Crystal record: Sc7AlN8 (R-3m)

Sc7AlN8 was modelled from Sc7InN8 (R-3m; itself made from ScN by substitution) by replacing In by Al.

PBE: plane-wave DFT (VASP), gave the structure
PET-OMat-S: machine-learned potential, relaxed for itself

Computing times, on virtual CPUs of a shared server
Method | k-points | One run
PBE (VASP) | 9×9×9 | 3.8 min on 6 CPUs
PET-OMat-S | n/a | under 1 s on 1 CPU
One run is the wall time to compute the 16-atom cell from scratch, at fixed geometry with those k-points, plus any analysis of its bands, orbitals and charges, which differs between methods.

data_Sc7AlN8
_symmetry_space_group_name_H-M 'R-3m'
_symmetry_Int_Tables_number 166
_cell_length_a 3.162
_cell_length_b 3.162
_cell_length_c 61.797
_cell_angle_alpha 90
_cell_angle_beta 90
_cell_angle_gamma 120
loop_
_atom_site_label
_atom_site_fract_x
_atom_site_fract_y
_atom_site_fract_z
N1 0 0 0.3151
N2 0 0 0.0607
N3 0 0 0.4364
N4 0 0 0.1879
Sc1 0 0 0.3728
Sc2 0 0 0.2515
Sc3 0 0 0.1243
Sc4 0 0 0.5
Al1 0 0 0

Sc has 6 N at 2.25 Å; Al has 6 N at 2.15 Å.

Method | Band gap (eV) | Formation energy (eV/atom) | Volume per atom (Å³) | Bulk modulus (GPa)
PBE | 0.06 | −1.798 | 11.15 | n/a
PET-OMat-S | n/a | −1.854 | 11.15 | 199

At 0 K, PET-OMat-S finds no imaginary vibration in a supercell of 64 atoms.